Relaxed structures: Rb3InS3

In Rb3InS3, one In atom in 4 was replaced by Sn or Pb. All runs used one cell of 28 atoms, in which the atoms and the lattice relaxed.

Pb substituting for In in Rb3InS3 (C2/m), 1 in 4, spin-polarized, relaxed in PBEsol (GPAW):
28
Lattice="-8.9135 0 -0.0556 2.9464 -6.8221 7.7806 2.9464 6.8221 7.7806" pbc="T T T"
Pb -2.977 0 1.013
S -5.625 0 1.301
Rb 0.498 0 2.824
Rb -5.215 -2.459 3.863
Rb -5.215 2.459 3.863
Rb -1.962 0 5.046
S -3.871 -4.798 5.628
S -3.871 4.798 5.628
S 0.67 -2.008 5.652
S 0.67 2.008 5.652
S -4.796 0 6.346
In 1.597 0 6.645
Rb -1.551 -3.515 7.737
Rb -1.551 3.515 7.737
Rb 2.937 -3.283 7.815
Rb 2.937 3.283 7.815
In -4.588 0 8.868
S 1.804 0 9.16
S -3.656 -2.005 9.858
S -3.656 2.005 9.858
S 0.778 -4.727 10.044
S 0.778 4.727 10.044
Rb -1.016 0 10.529
Rb 2.249 -2.426 11.653
Rb 2.249 2.426 11.653
Rb -3.499 0 12.717
S 2.487 0 13.845
In 0.019 0 14.338
